Trigonal Ba2HgGa2Se6 from first principles

Ba2HgGa2Se6 was built from Ba2HgB2O6 (R-3m; itself made from Ba2MgB2O6 by substitution) by replacing B by Ga, then replacing O by Se.

How was it computed?
Structure relaxed by PBEsol in the program Quantum ESPRESSO. Relaxed separately: the machine-learned potential SevenNet-l3i5.

Computing times, on virtual CPUs of a shared server
Method | k-points | One run
PBEsol (Quantum ESPRESSO) | 5×5×5 | 3.9 min on 8 CPUs
MS2 (VASP) | 5×5×5 | not given
SevenNet-l3i5 | n/a | under 1 s on 1 CPU
One run is the wall time to compute the 11-atom cell from scratch, at fixed geometry with those k-points, plus any analysis of its bands, orbitals and charges, which differs between methods.

A machine-learned potential finds that this structure, once disturbed, distorts and gains at least 211 meV per atom.

Where are the atoms?
The crystal is trigonal, R-3m (No. 166, hexagonal axes), with a = 7.314 Å, c = 22.113 Å. Its sites are Ga 6c (0, 0, 0.4294); Se 18h (0.1514, 0.3028, 0.0932); Ba 6c (0, 0, 0.2160); Hg 3a (0, 0, 0). Ga has 3 Se at 2.31 Å; Hg has 6 Se at 2.82 Å.

What is known of its stability?
At 0 K, SevenNet-l3i5 finds it unstable against strain.

What does the calculation predict?
Property | PBEsol | SevenNet-l3i5
Formation energy (eV/atom) | −0.837 | −0.907
Volume per atom (Å³) | 31.04 | 33.23

It has no band gap in PBEsol.